Relaxed structures: Ti3MoSi8

One point defect at a time was put into Ti3MoSi8: Si vacancy (next to 5 Si and 5 Ti); Ti vacancy (site 2 of 2). The perfect cell has 36 atoms. Its lattice was held, and the atoms relaxed.

Ti3MoSi8 (C222), relaxed in PBEsol (VASP):
{"group": "C222", "cell": {"a": 4.721, "b": 8.158, "c": 8.488}, "sites": [["Mo", "2d", 0, 0, 0.5], ["Si", "4g", 0, 0.1617, 0], ["Si", "4h", 0, 0.3366, 0.5], ["Si", "8l", 0.247, 0.409, 0.2498], ["Ti", "2b", 0, 0.5, 0], ["Ti", "4k", 0.25, 0.25, 0.7494]]}

A neutral Si vacancy (next to 5 Si and 5 Ti) in Ti3MoSi8 (C222), 36-atom cell, relaxed in PBEsol (VASP):
35
Lattice="0 -8.1579 0 -7.0821 4.079 0 0 0 -8.4883" pbc="T T T"
Si -6.975 -2.668 -8.475
Ti -2.31 0.028 -8.474
Si -7.078 2.754 -8.487
Ti -1.187 -6.141 -6.371
Si -3.559 -4.827 -6.37
Si -5.866 -3.318 -6.383
Si -1.183 -3.344 -6.379
Si -5.867 -0.763 -6.434
Si -1.184 -0.743 -6.353
Si -3.54 0.697 -6.382
Ti -5.892 2.029 -6.374
Ti -3.542 -2.024 -6.346
Si 0 -2.735 -4.251
Si -7.064 -1.315 -4.278
Si -4.721 -5.417 -4.244
Mo -7.072 -4.062 -4.241
Mo -2.371 -4.062 -4.247
Si -4.721 -2.72 -4.244
Si -2.379 -1.315 -4.211
Mo -4.721 0.009 -4.244
Si -2.361 1.344 -4.237
Si -1.178 -7.423 -2.109
Si -1.176 -4.822 -2.135
Si -3.577 -3.318 -2.105
Ti -1.174 -2.062 -2.118
Ti -5.901 -2.024 -2.142
Si -3.576 -0.763 -2.054
Si -5.902 0.697 -2.107
Ti -3.551 2.029 -2.114
Si -5.883 3.331 -2.119
Si -2.365 -5.404 -0.001
Ti -4.721 -4.129 0
Ti -0.051 -4.051 -0.014
Si -2.468 -2.668 -0.013
Si -4.721 1.18 0

A neutral Ti vacancy (site 2 of 2) in Ti3MoSi8 (C222), 36-atom cell, relaxed in PBEsol (VASP):
{"group": "C222", "cell": {"a": 8.158, "b": 14.164, "c": 8.488}, "sites": [["Mo", "2c", 0, 0.5, 0.5], ["Mo", "4h", 0, 0.1655, 0.5], ["Si", "4e", 0.1615, 0.5, 0], ["Si", "4f", 0.1608, 0, 0.5], ["Si", "8l", 0.0773, 0.077, 0.2397], ["Si", "8l", 0.09, 0.2504, 0.7487], ["Si", "8l", 0.0929, 0.4162, 0.248], ["Si", "8l", 0.1646, 0.1659, 0.9974], ["Si", "8l", 0.1658, 0.3332, 0.4984], ["Ti", "4g", 0, 0.3322, 0], ["Ti", "4k", 0.25, 0.25, 0.2471], ["Ti", "8l", 0.2469, 0.4158, 0.747]]}
